Crystal record: Pd3PtIn4 (Pm)

Pd3PtIn4 was modelled from PdSn (Pnma) by replacing 25% of the Pd by Pt in an ordered pattern, then replacing Sn by In.

r2SCAN: meta-GGA DFT, gave the structure
HSE06: hybrid DFT, relaxed for itself
PBEsol: plane-wave DFT, relaxed for itself
HSE12s+SOC: hybrid DFT, relaxed for itself

Computing times, on virtual CPUs of a shared Intel Xeon server
Method | k-points | One run
r2SCAN | 6×9×6 | 3.7 min on 1 CPU
PBEsol | 6×9×6 | 3 min on 1 CPU
r2SCAN+SOC | 6×9×6 | 3.7 min on 4 CPUs
HSE06 | 5×7×5 | 2.5 min on 4 CPUs
HSE12s+SOC | 5×7×5 | 7.4 min on 16 CPUs
One run is the wall time to compute the 8-atom cell from scratch, at fixed geometry with those k-points, plus any analysis of its bands, orbitals and charges, which differs between methods.

The cell's proportions changed by 31% as it relaxed. HSE06 tends to make a metal's bands too wide and its moments too large, so a GGA is often nearer to measurement. HSE12s+SOC tends to make a metal's bands too wide and its moments too large, so a GGA is often nearer to measurement. HSE12s is a refit of the screened hybrid HSE06, with more exact exchange of half the range. The density of states is a broadened average over interpolated bands, and can be 20% or more from the value at the Fermi level itself.

Property | r2SCAN | HSE06 | PBEsol | HSE12s+SOC
Formation energy (eV/atom) | −0.559 | −0.683 | −0.507 | n/a
Volume per atom (Å³) | 18.26 | 18.17 | 17.83 | 18.09
Bulk modulus (GPa) | n/a | n/a | 127 | n/a
Density of states at E_F (states/eV per atom) | 0.40 | 0.29 | 0.41 | 0.29
Highest phonon at Γ (cm⁻¹) | 185 | n/a | 191 | n/a

It has no band gap in r2SCAN. It has none in HSE06 or HSE12s+SOC either.

At 0 K, r2SCAN finds no imaginary vibration at the zone centre.

The crystal is monoclinic (Pm). Its primitive cell in extended XYZ format, in Å:
8
Lattice="5.8986 0 -0.0329 0 4.4725 0 -0.0337 0 5.5371" pbc="T T T"
Pt 3.172 1.118 3.662
Pd 2.688 3.354 1.841
Pd 5.652 3.354 0.859
Pd 0.212 1.118 4.641
In 3.938 1.118 0.785
In 1.935 3.354 4.74
In 4.887 3.354 3.514
In 0.976 1.118 1.975